Relaxed structures: NaO

In NaO, one O atom in 18 (site 1 of 2) was replaced by N, F or P. All runs used one cell of 36 atoms, in which the atoms and the lattice relaxed.

NaO (P31m), relaxed in r2SCAN (VASP):
{"group": "P31m", "cell": {"a": 6.143, "c": 4.427}, "sites": [["Na", "3c", 0, 0.2998, 0.5012], ["Na", "3c", 0, 0.6345, 0.9994], ["O", "1a", 0, 0, 0.1725], ["O", "1a", 0, 0, 0.8277], ["O", "2b", "1/3", "2/3", 0.325], ["O", "2b", "1/3", "2/3", 0.674]]}

NaO (started in P31m), relaxed in PBEsol (Quantum ESPRESSO):
{"group": "P-62m", "cell": {"a": 6.218, "c": 4.444}, "sites": [["Na", "3f", 0, 0.2992, 0], ["Na", "3g", 0, 0.6334, 0.5], ["O", "2e", 0, 0, 0.3293], ["O", "4h", "1/3", "2/3", 0.1726]]}

N substituting for O (site 1 of 2) in NaO (P31m), 1 in 18, spin-polarized, relaxed in r2SCAN (VASP):
{"group": "R3", "cell": {"a": 10.671, "c": 13.332}, "sites": [["N", "3a", 0, 0, 0.8843], ["Na", "9b", 0.0884, 0.8777, 0.3322], ["Na", "9b", 0.0897, 0.8781, 0.6672], ["Na", "9b", 0.0906, 0.8795, 0.0006], ["Na", "9b", 0.1952, 0.4246, 0.4998], ["Na", "9b", 0.1995, 0.433, 0.8341], ["Na", "9b", 0.2005, 0.4337, 0.1666], ["O", "3a", 0, 0, 0.1106], ["O", "3a", 0, 0, 0.2263], ["O", "3a", 0, 0, 0.4423], ["O", "3a", 0, 0, 0.5582], ["O", "3a", 0, 0, 0.7775], ["O", "9b", 0.0002, 0.6654, 0.891], ["O", "9b", 0.0002, 0.6675, 0.1083], ["O", "9b", 0.0007, 0.3334, 0.3907], ["O", "9b", 0.0025, 0.3336, 0.2763]]}

N substituting for O (site 1 of 2) in NaO (P31m), 1 in 18, spin-polarized, relaxed in PBEsol (Quantum ESPRESSO):
{"group": "R3", "cell": {"a": 10.801, "c": 13.373}, "sites": [["N", "3a", 0, 0, 0.8837], ["Na", "9b", 0.0879, 0.8776, 0.3326], ["Na", "9b", 0.0888, 0.8774, 0.6669], ["Na", "9b", 0.0895, 0.8792, 0.0002], ["Na", "9b", 0.1948, 0.4249, 0.5007], ["Na", "9b", 0.1995, 0.433, 0.8336], ["Na", "9b", 0.2001, 0.4332, 0.1663], ["O", "3a", 0, 0, 0.1114], ["O", "3a", 0, 0, 0.2259], ["O", "3a", 0, 0, 0.4431], ["O", "3a", 0, 0, 0.5578], ["O", "3a", 0, 0, 0.7782], ["O", "9b", 0.0002, 0.6655, 0.8902], ["O", "9b", 0.0003, 0.6668, 0.7754], ["O", "9b", 0.0009, 0.3338, 0.3904], ["O", "9b", 0.0029, 0.3336, 0.2771]]}

F substituting for O (site 1 of 2) in NaO (P31m), 1 in 18, spin-polarized, relaxed in r2SCAN (VASP):
{"group": "R3", "cell": {"a": 10.566, "c": 13.572}, "sites": [["F", "3a", 0, 0, 0.9199], ["Na", "9b", 0.0877, 0.8764, 0.007], ["Na", "9b", 0.0908, 0.879, 0.3349], ["Na", "9b", 0.0923, 0.8726, 0.659], ["Na", "9b", 0.1987, 0.4327, 0.1669], ["Na", "9b", 0.1994, 0.4325, 0.8359], ["Na", "9b", 0.2066, 0.4489, 0.4967], ["O", "3a", 0, 0, 0.1168], ["O", "3a", 0, 0, 0.2305], ["O", "3a", 0, 0, 0.4389], ["O", "3a", 0, 0, 0.5529], ["O", "3a", 0, 0, 0.7407], ["O", "9b", 0.0017, 0.3299, 0.9436], ["O", "9b", 0.0023, 0.3347, 0.7232], ["O", "9b", 0.0031, 0.6676, 0.4429], ["O", "9b", 0.0051, 0.6674, 0.5567]]}

F substituting for O (site 1 of 2) in NaO (P31m), 1 in 18, spin-polarized, relaxed in PBEsol (Quantum ESPRESSO):
{"group": "R3", "cell": {"a": 10.667, "c": 13.861}, "sites": [["F", "3a", 0, 0, 0.2683], ["Na", "9b", 0.0849, 0.8734, 0.3424], ["Na", "9b", 0.0905, 0.8795, 0.9907], ["Na", "9b", 0.0917, 0.8759, 0.6686], ["Na", "9b", 0.1939, 0.431, 0.499], ["Na", "9b", 0.1969, 0.429, 0.1701], ["Na", "9b", 0.2024, 0.0876, 0.1623], ["O", "3a", 0, 0, 0.0688], ["O", "3a", 0, 0, 0.4579], ["O", "3a", 0, 0, 0.5665], ["O", "3a", 0, 0, 0.7637], ["O", "3a", 0, 0, 0.8719], ["O", "9b", 0.0006, 0.3303, 0.3875], ["O", "9b", 0.0008, 0.6656, 0.4462], ["O", "9b", 0.0028, 0.3289, 0.2785], ["O", "9b", 0.0036, 0.6696, 0.8891]]}

P substituting for O (site 1 of 2) in NaO (P31m), 1 in 18, spin-polarized, relaxed in r2SCAN (VASP):
{"group": "R3", "cell": {"a": 10.875, "c": 13.497}, "sites": [["Na", "9b", 0.0872, 0.881, 0.6629], ["Na", "9b", 0.0901, 0.8792, 0.0046], ["Na", "9b", 0.1014, 0.5648, 0.0053], ["Na", "9b", 0.1816, 0.396, 0.8345], ["Na", "9b", 0.2009, 0.4345, 0.1644], ["Na", "9b", 0.205, 0.4374, 0.5019], ["O", "3a", 0, 0, 0.0932], ["O", "3a", 0, 0, 0.4439], ["O", "3a", 0, 0, 0.5585], ["O", "3a", 0, 0, 0.7719], ["O", "3a", 0, 0, 0.8866], ["O", "9b", 0.0008, 0.6635, 0.11], ["O", "9b", 0.0024, 0.6606, 0.2247], ["O", "9b", 0.0025, 0.3386, 0.391], ["O", "9b", 0.0099, 0.3337, 0.6111], ["P", "3a", 0, 0, 0.215]]}

P substituting for O (site 1 of 2) in NaO (P31m), 1 in 18, spin-polarized, relaxed in PBEsol (Quantum ESPRESSO):
{"group": "R3", "cell": {"a": 11.0, "c": 13.529}, "sites": [["Na", "9b", 0.087, 0.8805, 0.6621], ["Na", "9b", 0.0895, 0.8795, 0.0054], ["Na", "9b", 0.0998, 0.8686, 0.3382], ["Na", "9b", 0.1813, 0.397, 0.8355], ["Na", "9b", 0.2002, 0.4341, 0.1639], ["Na", "9b", 0.2042, 0.4374, 0.5016], ["O", "3a", 0, 0, 0.0937], ["O", "3a", 0, 0, 0.4441], ["O", "3a", 0, 0, 0.5574], ["O", "3a", 0, 0, 0.7719], ["O", "3a", 0, 0, 0.8856], ["O", "9b", 0.0004, 0.6638, 0.1104], ["O", "9b", 0.0022, 0.331, 0.724], ["O", "9b", 0.0022, 0.6606, 0.2238], ["O", "9b", 0.0099, 0.3334, 0.612], ["P", "3a", 0, 0, 0.2162]]}
